Relaxed structures: Nb3B4

A uniaxial stress strained Nb3B4 along [100]. Positive strain is tensile. The atoms and the rest of the lattice relaxed, so that the only stress is the imposed one.

Nb3B4 (Immm), +1.2% uniaxial strain along [100], relaxed in r2SCAN (VASP):
{"group": "Immm", "cell": {"a": 3.182, "b": 3.29, "c": 14.072}, "sites": [["B", "4i", 0, 0, 0.4359], ["B", "4j", 0, 0.5, 0.1325], ["Nb", "2a", 0, 0, 0], ["Nb", "4j", 0, 0.5, 0.3151]]}

Nb3B4 (Immm), +1.2% uniaxial strain along [100], relaxed in PBEsol (VASP):
{"group": "Immm", "cell": {"a": 3.169, "b": 3.265, "c": 14.009}, "sites": [["B", "4i", 0, 0, 0.4357], ["B", "4j", 0, 0.5, 0.1327], ["Nb", "2a", 0, 0, 0], ["Nb", "4j", 0, 0.5, 0.3149]]}

Nb3B4 (Immm), +2.4% uniaxial strain along [100], relaxed in r2SCAN (VASP):
{"group": "Immm", "cell": {"a": 3.22, "b": 3.279, "c": 14.049}, "sites": [["B", "4i", 0, 0, 0.436], ["B", "4j", 0, 0.5, 0.1327], ["Nb", "2a", 0, 0, 0], ["Nb", "4j", 0, 0.5, 0.3151]]}

Nb3B4 (Immm), +2.4% uniaxial strain along [100], relaxed in PBEsol (VASP):
{"group": "Immm", "cell": {"a": 3.206, "b": 3.255, "c": 13.987}, "sites": [["B", "4i", 0, 0, 0.4359], ["B", "4j", 0, 0.5, 0.1329], ["Nb", "2a", 0, 0, 0], ["Nb", "4j", 0, 0.5, 0.3148]]}

Nb3B4 (Immm), +3.6% uniaxial strain along [100], relaxed in r2SCAN (VASP):
{"group": "Immm", "cell": {"a": 3.257, "b": 3.269, "c": 14.026}, "sites": [["B", "4i", 0, 0, 0.4362], ["B", "4j", 0, 0.5, 0.133], ["Nb", "2a", 0, 0, 0], ["Nb", "4j", 0, 0.5, 0.3151]]}

Nb3B4 (Immm), +3.6% uniaxial strain along [100], relaxed in PBEsol (VASP):
{"group": "Immm", "cell": {"a": 3.244, "b": 3.245, "c": 13.964}, "sites": [["B", "4i", 0, 0, 0.436], ["B", "4j", 0, 0.5, 0.1331], ["Nb", "2a", 0, 0, 0], ["Nb", "4j", 0, 0.5, 0.3148]]}

Nb3B4 (Immm), +3.6% uniaxial strain along [100], other dimensions held, relaxed in r2SCAN (VASP):
{"group": "Immm", "cell": {"a": 3.257, "b": 3.301, "c": 14.095}, "sites": [["B", "4i", 0, 0, 0.4361], ["B", "4j", 0, 0.5, 0.1329], ["Nb", "2a", 0, 0, 0], ["Nb", "4j", 0, 0.5, 0.3152]]}

Nb3B4 (Immm), +3.6% uniaxial strain along [100], other dimensions held, relaxed in PBEsol (VASP):
{"group": "Immm", "cell": {"a": 3.244, "b": 3.277, "c": 14.032}, "sites": [["B", "4i", 0, 0, 0.4359], ["B", "4j", 0, 0.5, 0.133], ["Nb", "2a", 0, 0, 0], ["Nb", "4j", 0, 0.5, 0.315]]}
